Relaxed structures: MnGa

The outermost plane of Ga on both faces of a (110) film of MnGa was replaced by Al, Sn or Pt. The film has 10 atoms in its cell. They relaxed, at the in-plane lattice that an earlier step gave it.

A (110) film of MnGa, about 9 Å thick ({100} on the underlying cubic axes), spin-polarized, relaxed in LDA (VASP):
10
Lattice="3.4902 0 0 0 3.7455 0 0 0 20.5051" pbc="T T F"
Ga 0 1.873 6.393
Mn 1.745 0 6.595
Ga 0 0 8.368
Mn 1.745 1.873 8.392
Mn 1.745 0 10.253
Ga 0 1.873 10.253
Ga 0 0 12.137
Mn 1.745 1.873 12.113
Mn 1.745 0 13.91
Ga 0 1.873 14.112

A (110) film of MnGa, about 9 Å thick ({100} on the underlying cubic axes), with Al for the outermost Ga, spin-polarized, relaxed in LDA (VASP):
10
Lattice="3.4902 0 0 0 3.7455 0 0 0 20.7506" pbc="T T F"
Al 0 1.873 6.515
Mn 1.745 0 6.745
Ga 0 0 8.491
Mn 1.745 1.873 8.507
Mn 1.745 0 10.375
Ga 0 1.873 10.375
Mn 1.745 1.873 12.244
Ga 0 0 12.259
Mn 1.745 0 14.005
Al 0 1.873 14.235

A (110) film of MnGa, about 9 Å thick ({100} on the underlying cubic axes), with Sn for the outermost Ga, spin-polarized, relaxed in LDA (VASP):
10
Lattice="3.4902 0 0 0 3.7455 0 0 0 20.7506" pbc="T T F"
Sn 0 1.873 6.168
Mn 1.745 0 6.707
Ga 0 0 8.494
Mn 1.745 1.873 8.52
Mn 1.745 0 10.375
Ga 0 1.873 10.375
Mn 1.745 1.873 12.23
Ga 0 0 12.257
Mn 1.745 0 14.044
Sn 0 1.873 14.583

A (110) film of MnGa, about 9 Å thick ({100} on the underlying cubic axes), with Pt for the outermost Ga, spin-polarized, relaxed in LDA (VASP):
10
Lattice="3.4902 0 0 0 3.7455 0 0 0 20.7506" pbc="T T F"
Mn 1.745 0 6.5
Pt 0 1.873 6.646
Ga 0 0 8.457
Mn 1.745 1.873 8.564
Mn 1.745 0 10.375
Ga 0 1.873 10.375
Mn 1.745 1.873 12.186
Ga 0 0 12.293
Pt 0 1.873 14.104
Mn 1.745 0 14.25
